Relaxed structures: Ga2AlNP2

A uniaxial stress strained Ga2AlNP2 along [001]. Positive strain is tensile. Indices refer to the conventional cell of the ordered crystal (I-4m2). The atoms and the rest of the lattice relaxed, so that the only stress is the imposed one.

Ga2AlNP2 (I-4m2), relaxed in r2SCAN (VASP):
{"group": "I-4m2", "cell": {"a": 3.648, "c": 15.357}, "sites": [["Al", "2b", 0, 0, 0.5], ["Ga", "4e", 0, 0, 0.1856], ["N", "2c", 0, 0.5, 0.25], ["P", "4f", 0, 0.5, 0.593]]}

Ga2AlNP2 (I-4m2), relaxed in PBEsol+D3(BJ) (Quantum ESPRESSO):
{"group": "I-4m2", "cell": {"a": 3.612, "c": 15.218}, "sites": [["Al", "2b", 0, 0, 0.5], ["Ga", "4e", 0, 0, 0.1863], ["N", "2c", 0, 0.5, 0.25], ["P", "4f", 0, 0.5, 0.5935]]}

Ga2AlNP2 (I-4m2), relaxed in r2SCAN+rVV10 (VASP):
{"group": "I-4m2", "cell": {"a": 3.64, "c": 15.324}, "sites": [["Al", "2b", 0, 0, 0.5], ["Ga", "4e", 0, 0, 0.1856], ["N", "2c", 0, 0.5, 0.25], ["P", "4f", 0, 0.5, 0.5931]]}

Ga2AlNP2 (I-4m2), -3% uniaxial strain along [001], relaxed in r2SCAN (VASP):
{"group": "I-4m2", "cell": {"a": 3.685, "c": 14.897}, "sites": [["Al", "2b", 0, 0, 0.5], ["Ga", "4e", 0, 0, 0.1865], ["N", "2c", 0, 0.5, 0.25], ["P", "4f", 0, 0.5, 0.5935]]}

Ga2AlNP2 (I-4m2), -3% uniaxial strain along [001], relaxed in PBEsol (VASP):
{"group": "I-4m2", "cell": {"a": 3.677, "c": 14.894}, "sites": [["Al", "2b", 0, 0, 0.5], ["Ga", "4e", 0, 0, 0.187], ["N", "2c", 0, 0.5, 0.25], ["P", "4f", 0, 0.5, 0.594]]}

Ga2AlNP2 (I-4m2), -3% uniaxial strain along [001], relaxed in PBEsol+D3(BJ) (Quantum ESPRESSO):
{"group": "I-4m2", "cell": {"a": 3.65, "c": 14.762}, "sites": [["Al", "2b", 0, 0, 0.5], ["Ga", "4e", 0, 0, 0.1873], ["N", "2c", 0, 0.5, 0.25], ["P", "4f", 0, 0.5, 0.5939]]}

Ga2AlNP2 (I-4m2), -3% uniaxial strain along [001], relaxed in MS-PBEl (VASP):
{"group": "I-4m2", "cell": {"a": 3.709, "c": 14.905}, "sites": [["Al", "2b", 0, 0, 0.5], ["Ga", "4e", 0, 0, 0.1861], ["N", "2c", 0, 0.5, 0.25], ["P", "4f", 0, 0.5, 0.5934]]}

Ga2AlNP2 (I-4m2), -3% uniaxial strain along [001], relaxed in r2SCAN+rVV10 (VASP):
{"group": "I-4m2", "cell": {"a": 3.678, "c": 14.864}, "sites": [["Al", "2b", 0, 0, 0.5], ["Ga", "4e", 0, 0, 0.1867], ["N", "2c", 0, 0.5, 0.25], ["P", "4f", 0, 0.5, 0.5936]]}

Ga2AlNP2 (I-4m2), -1.5% uniaxial strain along [001], relaxed in r2SCAN (VASP):
{"group": "I-4m2", "cell": {"a": 3.666, "c": 15.127}, "sites": [["Al", "2b", 0, 0, 0.5], ["Ga", "4e", 0, 0, 0.186], ["N", "2c", 0, 0.5, 0.25], ["P", "4f", 0, 0.5, 0.5932]]}

Ga2AlNP2 (I-4m2), -1.5% uniaxial strain along [001], relaxed in PBEsol (VASP):
{"group": "I-4m2", "cell": {"a": 3.658, "c": 15.124}, "sites": [["Al", "2b", 0, 0, 0.5], ["Ga", "4e", 0, 0, 0.1865], ["N", "2c", 0, 0.5, 0.25], ["P", "4f", 0, 0.5, 0.5937]]}

Ga2AlNP2 (I-4m2), -1.5% uniaxial strain along [001], relaxed in PBEsol+D3(BJ) (Quantum ESPRESSO):
{"group": "I-4m2", "cell": {"a": 3.631, "c": 14.99}, "sites": [["Al", "2b", 0, 0, 0.5], ["Ga", "4e", 0, 0, 0.1868], ["N", "2c", 0, 0.5, 0.25], ["P", "4f", 0, 0.5, 0.5937]]}

Ga2AlNP2 (I-4m2), -1.5% uniaxial strain along [001], relaxed in MS-PBEl (VASP):
{"group": "I-4m2", "cell": {"a": 3.691, "c": 15.136}, "sites": [["Al", "2b", 0, 0, 0.5], ["Ga", "4e", 0, 0, 0.1859], ["N", "2c", 0, 0.5, 0.25], ["P", "4f", 0, 0.5, 0.5932]]}

Ga2AlNP2 (I-4m2), -1.5% uniaxial strain along [001], relaxed in r2SCAN+rVV10 (VASP):
{"group": "I-4m2", "cell": {"a": 3.659, "c": 15.094}, "sites": [["Al", "2b", 0, 0, 0.5], ["Ga", "4e", 0, 0, 0.1861], ["N", "2c", 0, 0.5, 0.25], ["P", "4f", 0, 0.5, 0.5933]]}

Ga2AlNP2 (I-4m2), +1.5% uniaxial strain along [001], relaxed in r2SCAN (VASP):
{"group": "I-4m2", "cell": {"a": 3.631, "c": 15.588}, "sites": [["Al", "2b", 0, 0, 0.5], ["Ga", "4e", 0, 0, 0.1852], ["N", "2c", 0, 0.5, 0.25], ["P", "4f", 0, 0.5, 0.5928]]}

Ga2AlNP2 (I-4m2), +1.5% uniaxial strain along [001], relaxed in PBEsol (VASP):
{"group": "I-4m2", "cell": {"a": 3.622, "c": 15.585}, "sites": [["Al", "2b", 0, 0, 0.5], ["Ga", "4e", 0, 0, 0.1857], ["N", "2c", 0, 0.5, 0.25], ["P", "4f", 0, 0.5, 0.5933]]}

Ga2AlNP2 (I-4m2), +1.5% uniaxial strain along [001], relaxed in PBEsol+D3(BJ) (Quantum ESPRESSO):
{"group": "I-4m2", "cell": {"a": 3.594, "c": 15.447}, "sites": [["Al", "2b", 0, 0, 0.5], ["Ga", "4e", 0, 0, 0.1859], ["N", "2c", 0, 0.5, 0.25], ["P", "4f", 0, 0.5, 0.5933]]}

Ga2AlNP2 (I-4m2), +1.5% uniaxial strain along [001], relaxed in MS-PBEl (VASP):
{"group": "I-4m2", "cell": {"a": 3.657, "c": 15.597}, "sites": [["Al", "2b", 0, 0, 0.5], ["Ga", "4e", 0, 0, 0.1852], ["N", "2c", 0, 0.5, 0.25], ["P", "4f", 0, 0.5, 0.5928]]}

Ga2AlNP2 (I-4m2), +1.5% uniaxial strain along [001], relaxed in r2SCAN+rVV10 (VASP):
{"group": "I-4m2", "cell": {"a": 3.623, "c": 15.554}, "sites": [["Al", "2b", 0, 0, 0.5], ["Ga", "4e", 0, 0, 0.1854], ["N", "2c", 0, 0.5, 0.25], ["P", "4f", 0, 0.5, 0.593]]}

Ga2AlNP2 (I-4m2), +3% uniaxial strain along [001], relaxed in r2SCAN (VASP):
{"group": "I-4m2", "cell": {"a": 3.615, "c": 15.818}, "sites": [["Al", "2b", 0, 0, 0.5], ["Ga", "4e", 0, 0, 0.1847], ["N", "2c", 0, 0.5, 0.25], ["P", "4f", 0, 0.5, 0.5926]]}

Ga2AlNP2 (I-4m2), +3% uniaxial strain along [001], relaxed in PBEsol (VASP):
{"group": "I-4m2", "cell": {"a": 3.605, "c": 15.815}, "sites": [["Al", "2b", 0, 0, 0.5], ["Ga", "4e", 0, 0, 0.1853], ["N", "2c", 0, 0.5, 0.25], ["P", "4f", 0, 0.5, 0.5931]]}

Ga2AlNP2 (I-4m2), +3% uniaxial strain along [001], relaxed in PBEsol+D3(BJ) (Quantum ESPRESSO):
{"group": "I-4m2", "cell": {"a": 3.576, "c": 15.675}, "sites": [["Al", "2b", 0, 0, 0.5], ["Ga", "4e", 0, 0, 0.1855], ["N", "2c", 0, 0.5, 0.25], ["P", "4f", 0, 0.5, 0.5931]]}

Ga2AlNP2 (I-4m2), +3% uniaxial strain along [001], relaxed in MS-PBEl (VASP):
{"group": "I-4m2", "cell": {"a": 3.641, "c": 15.827}, "sites": [["Al", "2b", 0, 0, 0.5], ["Ga", "4e", 0, 0, 0.1856], ["N", "2c", 0, 0.5, 0.25], ["P", "4f", 0, 0.5, 0.5929]]}

Ga2AlNP2 (I-4m2), +3% uniaxial strain along [001], relaxed in r2SCAN+rVV10 (VASP):
{"group": "I-4m2", "cell": {"a": 3.606, "c": 15.784}, "sites": [["Al", "2b", 0, 0, 0.5], ["Ga", "4e", 0, 0, 0.1852], ["N", "2c", 0, 0.5, 0.25], ["P", "4f", 0, 0.5, 0.5928]]}

Ga2AlNP2 (I-4m2), +3% uniaxial strain along [001], other dimensions held, relaxed in r2SCAN (VASP):
{"group": "I-4m2", "cell": {"a": 3.648, "c": 15.818}, "sites": [["Al", "2b", 0, 0, 0.5], ["Ga", "4e", 0, 0, 0.1847], ["N", "2c", 0, 0.5, 0.25], ["P", "4f", 0, 0.5, 0.5926]]}

Ga2AlNP2 (I-4m2), +3% uniaxial strain along [001], other dimensions held, relaxed in PBEsol (VASP):
{"group": "I-4m2", "cell": {"a": 3.64, "c": 15.815}, "sites": [["Al", "2b", 0, 0, 0.5], ["Ga", "4e", 0, 0, 0.1852], ["N", "2c", 0, 0.5, 0.25], ["P", "4f", 0, 0.5, 0.5931]]}

Ga2AlNP2 (I-4m2), +3% uniaxial strain along [001], other dimensions held, relaxed in PBEsol+D3(BJ) (Quantum ESPRESSO):
{"group": "I-4m2", "cell": {"a": 3.612, "c": 15.675}, "sites": [["Al", "2b", 0, 0, 0.5], ["Ga", "4e", 0, 0, 0.1855], ["N", "2c", 0, 0.5, 0.25], ["P", "4f", 0, 0.5, 0.5931]]}

Ga2AlNP2 (I-4m2), +3% uniaxial strain along [001], other dimensions held, relaxed in MS-PBEl (VASP):
{"group": "I-4m2", "cell": {"a": 3.675, "c": 15.827}, "sites": [["Al", "2b", 0, 0, 0.5], ["Ga", "4e", 0, 0, 0.1857], ["N", "2c", 0, 0.5, 0.25], ["P", "4f", 0, 0.5, 0.5929]]}

Ga2AlNP2 (I-4m2), +3% uniaxial strain along [001], other dimensions held, relaxed in r2SCAN+rVV10 (VASP):
{"group": "I-4m2", "cell": {"a": 3.64, "c": 15.784}, "sites": [["Al", "2b", 0, 0, 0.5], ["Ga", "4e", 0, 0, 0.1852], ["N", "2c", 0, 0.5, 0.25], ["P", "4f", 0, 0.5, 0.5928]]}
